Computed properties of PbHf2SiO8 (P2)

This crystal was built from SnGe2SiO8 (P2; itself made from GeO2 by substitution) by replacing Ge by Hf, then replacing Sn by Pb.

We optimised the atoms and lattice with plane-wave PBE in VASP, keeping the symmetry. We then ran the hybrid HSE06@PBE (GPAW) on the result. For comparison we relaxed it with the machine-learned potential CHGNet 0.3.0 and MS2 (VASP).

Computing times, on virtual CPUs of a shared server
Method | k-points | One run
PBE (VASP) | 7×6×6 | not given
MS2 (VASP) | 7×6×6 | not given
HSE06@PBE (GPAW) | 4×3×4 | 5.7 min on 6 CPUs
CHGNet 0.3.0 | n/a | under 1 s on 1 CPU
One run is the wall time to compute the 12-atom cell from scratch, at fixed geometry with those k-points, plus any analysis of its bands, orbitals and charges, which differs between methods.

Spin-orbit coupling is left out of the properties listed below, though the crystal holds Pb.

The crystal is monoclinic, P2 (No. 3), with a = 4.744 Å, b = 5.685 Å, c = 5.158 Å, β = 91.9°. Its sites are O 2e (0.743, 0.871, 0.155), 2e (0.288, 0.630, 0.282), 2e (0.207, 0.096, 0.338), 2e (0.729, 0.414, 0.151); Si 1c (1/2, 0.669, 0); Hf 1a (0, 0.164, 0), 1b (0, 0.808, 1/2); Pb 1d (1/2, 0.338, 1/2). Hf has 6 O at 2.01 to 2.23 Å; Si has 6 O at 1.80 to 1.96 Å; Pb has 6 O at 2.11 to 2.22 Å.

At 0 K, CHGNet 0.3.0 finds no imaginary vibration in a supercell of 48 atoms.

Property | Method and value
Band gap (eV) | PBE gives 2.00, HSE06@PBE gives 3.59, MS2 gives 2.39
Formation energy (eV/atom) | PBE gives −2.531, MS2 gives −2.704
Volume per atom (Å³) | PBE gives 11.59, CHGNet 0.3.0 gives 11.60, MS2 gives 11.23
Bulk modulus (GPa) | CHGNet 0.3.0 gives 204
Harmonic-mean electron mass (m_e) | PBE gives 0.660, MS2 gives 0.674

In PBE the gap is direct; the valence edge is mainly O p; the conduction edge is mainly O p and Pb s.